Tetragonal NbMoPd2Si4 from first principles

NbMoPd2Si4 was derived from TiMoPd2Si4 (Pm; itself made from TiSi by substitution) by replacing Ti by Nb.

PBEsol: plane-wave DFT (VASP), gave the structure
PET-OMat-S: machine-learned potential, relaxed for itself
LAK: meta-GGA DFT (VASP), at the PBEsol geometry

Computing times, on virtual CPUs of a shared server
Method | k-points | One run
PBEsol (VASP) | 9×9×6 | 2.3 min on 1 CPU
LAK (VASP) | 9×9×6 | 7 min on 1 CPU
PET-OMat-S | n/a | under 1 s on 1 CPU
One run is the wall time to compute the 8-atom cell from scratch, at fixed geometry with those k-points, plus any analysis of its bands, orbitals and charges, which differs between methods.

A machine-learned potential finds that this structure, once disturbed, distorts and gains at least 8 meV per atom. The density of states is a broadened average over interpolated bands, and can be 20% or more from the value at the Fermi level itself.

Formation energy (eV/atom): PBEsol gives −0.469, PET-OMat-S gives −0.368
Volume per atom (Å³): PBEsol gives 13.93, PET-OMat-S gives 14.36
Bulk modulus (GPa): PET-OMat-S gives 174
Density of states at E_F (states/eV per atom): PBEsol gives 0.50, LAK gives 0.42

It has no band gap in PBEsol, and the states at the Fermi level are mainly Nb d and Mo d.

At 0 K, PET-OMat-S finds it unstable, with imaginary vibration in a supercell of 64 atoms (down to 94i cm⁻¹).

The crystal is tetragonal (P4/mmm). Its primitive cell in POSCAR format:
NbMoPd2Si4
1.0
4.1458 0 -0.0068
0 4.1458 0
0.0106 0 6.4851
Si Nb Mo Pd
4 1 1 2
Direct
0.75 0.5 0.5114
0.25 0 0.5114
0.25 0 0.9886
0.75 0.5 0.9886
0.25 0.5 0.25
0.25 0.5 0.75
0.75 0 0.25
0.75 0 0.75